Crystal record: Zr6ZnSb2 (P-62m)

The starting structure is a calculated one from the Alexandria database (agm002247007).

How was it computed?
Structure relaxed by r2SCAN in our DFT code. Also run on that structure: the hybrid HSE06 (our DFT code). Relaxed separately: PBEsol (our DFT code) and the machine-learned potential MACE-MPA-0.

Computing times, on virtual CPUs of a shared AMD EPYC server
Method | k-points | One run
r2SCAN (our DFT code) | 5×5×8 | 59 s on 1 CPU
r2SCAN (VASP) | 5×5×8 | not given
PBEsol (our DFT code) | 5×5×8 | 38 s on 1 CPU
r2SCAN+SOC (our DFT code) | 5×5×8 | 1.9 min on 2 CPUs
HSE06 (our DFT code) | 5×5×8 | 2.2 min on 6 CPUs
MACE-MPA-0 | n/a | under 1 s on 1 CPU
One run is the wall time to compute the 9-atom cell from scratch, at fixed geometry with those k-points, plus any analysis of its bands, orbitals and charges, which differs between methods.

HSE06 tends to make a metal's bands too wide and its moments too large, so a GGA is often nearer to measurement. The density of states is a broadened average over interpolated bands, and can be 20% or more from the value at the Fermi level itself.

Where are the atoms?
data_Zr6ZnSb2
_symmetry_space_group_name_H-M 'P-62m'
_symmetry_Int_Tables_number 189
_cell_length_a 7.697
_cell_length_b 7.697
_cell_length_c 3.851
_cell_angle_alpha 90
_cell_angle_beta 90
_cell_angle_gamma 120
loop_
_atom_site_label
_atom_site_fract_x
_atom_site_fract_y
_atom_site_fract_z
Zn1 0 0 0
Zr1 0 0.5959 0
Zr2 0 0.2436 0.5
Sb1 0.3333 0.6667 0.5

What does the calculation predict?
Property | r2SCAN | HSE06 | PBEsol | MACE-MPA-0
Formation energy (eV/atom) | −0.628 | n/a | −0.583 | −0.514
Volume per atom (Å³) | 21.95 | n/a | 21.25 | 21.76
Bulk modulus (GPa) | n/a | n/a | 120 | 101
Density of states at E_F (states/eV per atom) | 0.54 | 0.38 | 0.64 | n/a
Shear modulus (GPa) | n/a | n/a | 65 | 50
Debye temperature from elasticity (K) | n/a | n/a | 354 | 312
Highest phonon at Γ (cm⁻¹) | n/a | n/a | 253 | 187

It has no band gap in r2SCAN, and the states at the Fermi level are mainly Zr d. It has none in HSE06 either.

What is known of its stability?
At 0 K, PBEsol finds no imaginary vibration at the zone centre.